Relaxed structures: In2AlP3

In In2AlP3, every P atom was replaced by N, As or Sb. Each began in the structure of In2AlP3, and the atoms and the lattice relaxed within its symmetry.

In2AlP3 (I-4m2), relaxed in SCAN (VASP):
{"group": "I-4m2", "cell": {"a": 4.055, "c": 17.258}, "sites": [["Al", "2b", 0, 0, 0.5], ["In", "4e", 0, 0, 0.1629], ["P", "2d", 0, 0.5, 0.75], ["P", "4f", 0, 0.5, 0.074]]}

In2AlP3 (I-4m2), relaxed in PBEsol (SIESTA):
{"group": "I-4m2", "cell": {"a": 4.08, "c": 17.293}, "sites": [["Al", "2b", 0, 0, 0.5], ["In", "4e", 0, 0, 0.1623], ["P", "2d", 0, 0.5, 0.75], ["P", "4f", 0, 0.5, 0.0738]]}

In2AlN3 (I-4m2), relaxed in SCAN (VASP):
{"group": "I-4m2", "cell": {"a": 3.369, "c": 14.392}, "sites": [["Al", "2b", 0, 0, 0.5], ["In", "4e", 0, 0, 0.1581], ["N", "2d", 0, 0.5, 0.75], ["N", "4f", 0, 0.5, 0.0655]]}

In2AlAs3 (I-4m2), relaxed in SCAN (VASP):
{"group": "I-4m2", "cell": {"a": 4.204, "c": 17.811}, "sites": [["Al", "2b", 0, 0, 0.5], ["As", "2d", 0, 0.5, 0.75], ["As", "4f", 0, 0.5, 0.0742], ["In", "4e", 0, 0, 0.1624]]}

In2AlSb3 (I-4m2), relaxed in SCAN (VASP):
{"group": "I-4m2", "cell": {"a": 4.53, "c": 19.177}, "sites": [["Al", "2b", 0, 0, 0.5], ["In", "4e", 0, 0, 0.1634], ["Sb", "2d", 0, 0.5, 0.75], ["Sb", "4f", 0, 0.5, 0.0765]]}

In2AlSb3 (I-4m2), relaxed in PBEsol (SIESTA):
{"group": "I-4m2", "cell": {"a": 4.548, "c": 19.24}, "sites": [["Al", "2b", 0, 0, 0.5], ["In", "4e", 0, 0, 0.1634], ["Sb", "2d", 0, 0.5, 0.75], ["Sb", "4f", 0, 0.5, 0.0762]]}

In2AlAs3 (I-4m2), held on the lattice of In2AlP3, relaxed in PBE (VASP):
{"group": "I-4m2", "cell": {"a": 4.099, "c": 17.413}, "sites": [["Al", "2b", 0, 0, 0.5], ["As", "2d", 0, 0.5, 0.75], ["As", "4f", 0, 0.5, 0.0734], ["In", "4e", 0, 0, 0.1622]]}

In2AlAs3 (I-4m2), held on the lattice of In2AlP3, relaxed in SCAN (VASP):
{"group": "I-4m2", "cell": {"a": 4.056, "c": 17.256}, "sites": [["Al", "2b", 0, 0, 0.5], ["As", "2d", 0, 0.5, 0.75], ["As", "4f", 0, 0.5, 0.074], ["In", "4e", 0, 0, 0.1628]]}
